Crystal record: HfZrMo2Ge2 (I4mm)

HfZrMo2Ge2 was derived from HfTiNb2Ge2 (I4mm) by replacing Ti by Zr, then replacing Nb by Mo.

r2SCAN: meta-GGA DFT (our DFT code), gave the structure
HSE06: hybrid DFT (our DFT code), relaxed for itself
PBEsol: plane-wave DFT (our DFT code), relaxed for itself
MACE-MPA-0: machine-learned potential, relaxed for itself

Computing times, on virtual CPUs of a shared AMD EPYC server
Method | k-points | One run
r2SCAN (our DFT code) | 9×9×9 | 70 s on 1 CPU
PBEsol (our DFT code) | 9×9×9 | 40 s on 1 CPU
r2SCAN+SOC (our DFT code) | 9×9×9 | 96 s on 2 CPUs
mBEEF (VASP) | 9×9×9 | not given
HISS (our DFT code) | 7×7×7 | 49 s on 6 CPUs
HSE06 (our DFT code) | 7×7×7 | 47 s on 6 CPUs
MACE-MPA-0 | n/a | under 1 s on 1 CPU
PBEsol+DMFT (w2dynamics) | 10×10×10 | not given
One run is the wall time to compute the 6-atom cell from scratch, at fixed geometry with those k-points, plus any analysis of its bands, orbitals and charges, which differs between methods. DMFT's k-points and times are for primitive cells, which can have fewer atoms, and one run covers its bands and all the iterations of its loop.

HSE06 tends to make a metal's bands too wide and its moments too large, so a GGA is often nearer to measurement. The density of states is a broadened average over interpolated bands, and can be 20% or more from the value at the Fermi level itself.

Property | r2SCAN | HSE06 | PBEsol | MACE-MPA-0
Formation energy (eV/atom) | −0.574 | −0.600 | −0.577 | −0.533
Volume per atom (Å³) | 17.53 | 17.41 | 17.15 | 17.59
Bulk modulus (GPa) | n/a | n/a | 173 | 167
Density of states at E_F (states/eV per atom) | 0.49 | 0.42 | 0.56 | n/a
Shear modulus (GPa) | n/a | n/a | 47 | 54
Highest phonon at Γ (cm⁻¹) | 262 | 269 | 262 | 227

It has no band gap in r2SCAN. It has none in HISS or HSE06 either. Dynamical mean-field theory (PBEsol+DMFT in w2dynamics; U = 3.2 eV and J = 0.53 eV on Mo d) describes the paramagnet at 600 K. Such results depend on U and J. The paramagnet is a Fermi liquid. It has a mass enhancement of 1.1 and no large unscreened d moment.

At 0 K, r2SCAN finds no imaginary vibration at the zone centre, though HSE06 finds almost no stiffness against one strain.

The crystal is tetragonal (I4mm). Its primitive cell in fractional coordinates:
a, b, c = 3.833, 3.833, 7.655 Å; α, β, γ = 104.5°, 104.5°, 90°
Zr 0.6513 0.6513 0.3027
Ge 0.4569 0.4569 0.9138
Ge 0.1885 0.1885 0.377
Mo 0.8232 0.3232 0.6463
Mo 0.3232 0.8232 0.6463
Hf 0.9931 0.9931 0.9863